Crystal record: Co12NiPd3 (P-6m2)

Co12NiPd3 was derived from Co3Ni (P-6m2) by replacing 75% of the Ni by Pd in an ordered pattern.

Structure relaxed by PBEsol in our DFT code. Also run on that structure: the hybrid HSE06 (our DFT code). Relaxed separately: the machine-learned potential PET-OMat-S.

Computing times, on virtual CPUs of a shared Intel Xeon server
Method | k-points | One run
PBEsol (our DFT code) | 7×7×4 | 2.6 min on 4 CPUs
r2SCAN (VASP) | 7×7×4 | not given
HSE06 (our DFT code) | 7×7×4 | 10 min on 16 CPUs
PET-OMat-S | n/a | under 1 s on 1 CPU
PBEsol+DMFT (w2dynamics) | 8×8×4 | not given
One run is the wall time to compute the 16-atom cell from scratch, at fixed geometry with those k-points, plus any analysis of its bands, orbitals and charges, which differs between methods. DMFT's k-points and times are for primitive cells, which can have fewer atoms, and one run covers its bands and all the iterations of its loop.

HSE06 tends to make a metal's bands too wide and its moments too large, so a GGA is often nearer to measurement. The density of states is a broadened average over interpolated bands, and can be 20% or more from the value at the Fermi level itself. The spins were started parallel, and another order may lie lower.

The crystal is hexagonal (P-6m2). Its primitive cell in POSCAR format:
Co12NiPd3
1.0
5.0729 0 0
-2.5364 4.3932 0
0 0 8.1216
Co Pd Ni
12 3 1
Direct
0.9987 0.0013 0
0.9987 0.4974 0
0.5026 0.0013 0
0.5 0.5 0
0.1717 0.3358 0.2386
0.1667 0.8333 0.234
0.6642 0.3358 0.2386
0.6642 0.8283 0.2386
0.1717 0.3358 0.7614
0.1667 0.8333 0.766
0.6642 0.3358 0.7614
0.6642 0.8283 0.7614
0.0002 0.9998 0.5
0.0002 0.5005 0.5
0.4995 0.9998 0.5
0.5 0.5 0.5

At 0 K, PET-OMat-S finds no imaginary vibration in a supercell of 64 atoms. In PBEsol it is unstable against its elements.

Formation energy (eV/atom): PBEsol gives 0.067, PET-OMat-S gives 0.047
Spin moment per atom (μB): PBEsol gives 1.34, HSE06 gives 1.48
Volume per atom (Å³): PBEsol gives 11.31, PET-OMat-S gives 11.80
Bulk modulus (GPa): PET-OMat-S gives 177
Density of states within 0.4 eV of E_F (states/eV per atom): PBEsol gives 0.99, HSE06 gives 0.40

It has no band gap in PBEsol, and the states at the Fermi level are mainly Co d. It has none in HSE06 either. Dynamical mean-field theory (PBEsol+DMFT in w2dynamics; U = 7.3 eV and J = 0.88 eV on Co d; U = 8.5 eV and J = 0.93 eV on Ni d; U = 5.1 eV and J = 0.7 eV on Pd d) describes the paramagnet at 600 K. Such results depend on U and J. The paramagnet is a metal whose quasiparticles are damped, so its mass enhancement is rough. It has a mass enhancement of 2.5 and unscreened d moments of up to 1.0 μB.